Monoclinic Au2Ga2TeSe3 from first principles

Au2Ga2TeSe3 was derived from CuGaTe2 (I-42d) by replacing Cu by Au, then replacing 75% of the Te by Se in an ordered pattern.

We optimised the atoms and lattice with plane-wave r2SCAN in our DFT code, keeping the symmetry. For comparison we relaxed it with the hybrid HSE06 (our DFT code) and PBEsol (our DFT code).

Computing times, on virtual CPUs of a shared AMD EPYC server
Method | k-points | One run
r2SCAN (our DFT code) | 6×6×6 | 3 min on 1 CPU
PBEsol (our DFT code) | 6×6×6 | 2 min on 1 CPU
r2SCANh (VASP) | 3×3×3 | not given
HSE06 (our DFT code) | 3×3×3 | 2.2 min on 1 CPU
One run is the wall time to compute the 8-atom cell from scratch, at fixed geometry with those k-points, plus any analysis of its bands, orbitals and charges, which differs between methods. Semilocal runs correct the energies, forces and stresses of HSE06 (our DFT code) for a coarse k-mesh, and a single run's time leaves them out.

A machine-learned potential finds that this structure, once disturbed, distorts and gains at least 29 meV per atom. Spin-orbit coupling is left out of the properties listed below, though the crystal holds Te. The HSE06 k-mesh is coarse, which can put its gap about 0.1 eV off.

Property | Method and value
Band gap (eV) | r2SCAN gives 0.50, HSE06 gives 0.81, PBEsol gives 0.04
Formation energy (eV/atom) | r2SCAN gives −0.354, HSE06 gives −0.392, PBEsol gives −0.257
Volume per atom (Å³) | r2SCAN gives 25.73, HSE06 gives 25.95, PBEsol gives 25.11
Harmonic-mean electron mass (m_e) | r2SCAN gives 0.073, HSE06 gives 0.083
Harmonic-mean hole mass (m_e) | r2SCAN gives 0.15, HSE06 gives 0.17

In r2SCAN the gap is direct; the valence edge is mainly Se p and Au d; the conduction edge is mainly Ga s, Au s and Se p.

At 0 K, r2SCAN finds a vibration that is very soft or unstable.

The crystal is monoclinic (C2). Its primitive cell in POSCAR format:
Au2Ga2TeSe3
1.0
-3.04 3.1266 5.6525
3.04 -2.9205 5.5489
3.04 2.9205 -5.5489
Au Ga Se Te
2 2 3 1
Direct
0.8146 0.1875 0.5295
0.9354 0.9649 0.8729
0.2811 0.787 0.5504
0.4689 0.5193 0.0059
0.5815 0.5954 0.4622
0.375 0.8855 0.0105
0.1685 0.1307 0.5139
0.875 0.4298 0.0548

Ga has 3 Se at 2.43 to 2.45 and 1 Te at 2.64 Å.